Relaxed structures: MoSSe

Biaxial strain was applied to MoSSe in the (0001) plane. Positive strain is tensile. The atoms and the rest of the lattice relaxed, so that the only stress is the imposed one.

MoSSe (P-6m2), -2% biaxial strain in the (0001) plane, relaxed in PBE+D3(BJ) (VASP):
{"group": "P-6m2", "cell": {"a": 3.146, "c": 12.493}, "sites": [["Mo", "1d", "1/3", "2/3", 0.5], ["Mo", "1e", "2/3", "1/3", 0], ["S", "2i", "2/3", "1/3", 0.3746], ["Se", "2h", "1/3", "2/3", 0.1381]]}

MoSSe (P-6m2), -1% biaxial strain in the (0001) plane, relaxed in PBE+D3(BJ) (VASP):
{"group": "P-6m2", "cell": {"a": 3.178, "c": 12.446}, "sites": [["Mo", "1d", "1/3", "2/3", 0.5], ["Mo", "1e", "2/3", "1/3", 0], ["S", "2i", "2/3", "1/3", 0.375], ["Se", "2h", "1/3", "2/3", 0.1376]]}

MoSSe (P-6m2), +2% biaxial strain in the (0001) plane, other dimensions held, relaxed in PBE+D3(BJ) (VASP):
{"group": "P-6m2", "cell": {"a": 3.275, "c": 12.399}, "sites": [["Mo", "1d", "1/3", "2/3", 0.5], ["Mo", "1e", "2/3", "1/3", 0], ["S", "2i", "2/3", "1/3", 0.3769], ["Se", "2h", "1/3", "2/3", 0.1353]]}
